Relaxed structures: Ni5AsTe2

In Ni5AsTe2, a fraction x of the Te atoms was replaced by Se. Every composition used one cell of 16 atoms with 4 of these sites, and the atoms and the lattice relaxed.

Ni5AsTe2 (Fmmm), relaxed in r2SCAN+D3(BJ) (VASP) (doubtful: two programs disagree under rev-vdW-DF2):
{"group": "Fmmm", "cell": {"a": 5.25, "b": 5.256, "c": 18.461}, "sites": [["As", "4b", 0, 0, 0.5], ["Ni", "4a", 0, 0, 0], ["Ni", "16j", 0.25, 0.25, 0.0869], ["Te", "8i", 0, 0, 0.1762]]}

Ni5AsTe2 (Fmmm), relaxed in rev-vdW-DF2 (VASP) (doubtful: two programs disagree under rev-vdW-DF2):
{"group": "Fmmm", "cell": {"a": 5.264, "b": 5.267, "c": 18.647}, "sites": [["As", "4b", 0, 0, 0.5], ["Ni", "4a", 0, 0, 0], ["Ni", "16j", 0.25, 0.25, 0.0884], ["Te", "8i", 0, 0, 0.1788]]}

Ni10As2Te3Se (Amm2), relaxed in rev-vdW-DF2 (VASP):
{"group": "Amm2", "cell": {"a": 5.231, "b": 5.229, "c": 18.449}, "sites": [["As", "2a", 0, 0, 0.5007], ["As", "2b", 0.5, 0, 0.0009], ["Ni", "2a", 0, 0, 0.9999], ["Ni", "2b", 0.5, 0, 0.5015], ["Ni", "8f", 0.2484, 0.2484, 0.0915], ["Ni", "8f", 0.2507, 0.2497, 0.4103], ["Se", "2a", 0, 0, 0.1705], ["Te", "2a", 0, 0, 0.8185], ["Te", "2b", 0.5, 0, 0.3181], ["Te", "2b", 0.5, 0, 0.6826]]}

Ni5AsTeSe (Cmcm), relaxed in rev-vdW-DF2 (VASP) (doubtful: two programs disagree under rev-vdW-DF2):
{"group": "Cmcm", "cell": {"a": 5.181, "b": 18.232, "c": 5.225}, "sites": [["As", "4c", 0, 0.2499, 0.25], ["Ni", "4c", 0, 0.2515, 0.75], ["Ni", "16h", 0.2485, 0.1572, 0.5019], ["Se", "4c", 0, 0.0769, 0.75], ["Te", "4c", 0, 0.4355, 0.75]]}

Ni10As2TeSe3 (Amm2), relaxed in rev-vdW-DF2 (VASP):
{"group": "Amm2", "cell": {"a": 5.178, "b": 5.179, "c": 17.873}, "sites": [["As", "2a", 0, 0, 0.4992], ["As", "2b", 0.5, 0, 0.999], ["Ni", "2a", 0, 0, 0.9985], ["Ni", "2b", 0.5, 0, 0.5], ["Ni", "8f", 0.2488, 0.2487, 0.0947], ["Ni", "8f", 0.2503, 0.2496, 0.4035], ["Se", "2a", 0, 0, 0.1768], ["Se", "2a", 0, 0, 0.822], ["Se", "2b", 0.5, 0, 0.3218], ["Te", "2b", 0.5, 0, 0.6897]]}

Ni5AsSe2 (Fmmm), relaxed in r2SCAN+D3(BJ) (VASP):
{"group": "Fmmm", "cell": {"a": 5.12, "b": 5.125, "c": 17.383}, "sites": [["As", "4b", 0, 0, 0.5], ["Ni", "4a", 0, 0, 0], ["Ni", "16j", 0.25, 0.25, 0.0974], ["Se", "8i", 0, 0, 0.18]]}

Ni5AsSe2 (started in Fmmm), relaxed in rev-vdW-DF2 (VASP):
{"group": "I4/mmm", "cell": {"a": 3.648, "c": 17.523}, "sites": [["As", "2b", 0, 0, 0.5], ["Ni", "2a", 0, 0, 0], ["Ni", "8g", 0, 0.5, 0.0983], ["Se", "4e", 0, 0, 0.1817]]}
